Computed properties of ZnCAs2 (R-3m)

ZnCAs2 was derived from ZnCN2 (R-3m) by replacing N by As.

How was it computed?
The geometry is from r2SCAN (our DFT code, 500 eV cutoff) under symmetry constraints. Values from PBEsol (GPAW), the machine-learned potential PET-MAD-S 1.6 and LAK (VASP) follow a separate relaxation.

Computing times, on virtual CPUs of a shared AMD EPYC server
Method | k-points | One run
r2SCAN (our DFT code) | 11×11×11 | 40 s on 1 CPU
r2SCAN (VASP) | 11×11×11 | not given
PBEsol (GPAW) | 11×11×11 | not given
TASK (VASP) | 11×11×11 | not given
LAK (VASP) | 11×11×11 | not given
HSE06 (our DFT code) | 6×6×6 | 36 s on 2 CPUs
HISS (our DFT code) | 6×6×6 | 36 s on 2 CPUs
PET-MAD-S 1.6 | n/a | under 1 s on 1 CPU
One run is the wall time to compute the 4-atom cell from scratch, at fixed geometry with those k-points, plus any analysis of its bands, orbitals and charges, which differs between methods.

The formation energy's elemental references include diamond-cubic C. The Fermi velocity is from interpolated bands, which at times puts it 10 to 20% too low. The density of states is a broadened average over interpolated bands, and can be 20% or more from the value at the Fermi level itself.

Where are the atoms?
The crystal is trigonal (R-3m). Its primitive cell in extended XYZ format, in Å:
4
Lattice="4.0323 0 0 -2.0162 -3.4921 0 0 2.3281 -6.0017" pbc="T T T"
C 2.016 1.164 -3.001
As 2.016 1.164 -4.753
As 0 -2.328 -1.249
Zn 0 0 0

What does the calculation predict?
Formation energy (eV/atom): r2SCAN gives 0.753, PBEsol gives 0.871, PET-MAD-S 1.6 gives 0.741, LAK gives 0.755
Volume per atom (Å³): r2SCAN gives 21.13, PBEsol gives 20.66, PET-MAD-S 1.6 gives 20.74, LAK gives 22.59
Bulk modulus (GPa): PET-MAD-S 1.6 gives 46
Density of states at E_F (states/eV per atom): r2SCAN gives 0.40, PBEsol gives 0.44, LAK gives 0.38
Mean Fermi velocity (10⁵ m/s): r2SCAN gives 7.1, PBEsol gives 7.2, LAK gives 7.1

It has no band gap in r2SCAN, and the states at the Fermi level are mainly As p and C p.

What is known of its stability?
At 0 K, PET-MAD-S 1.6 finds no imaginary vibration in a supercell of 32 atoms. In r2SCAN it is unstable against its elements.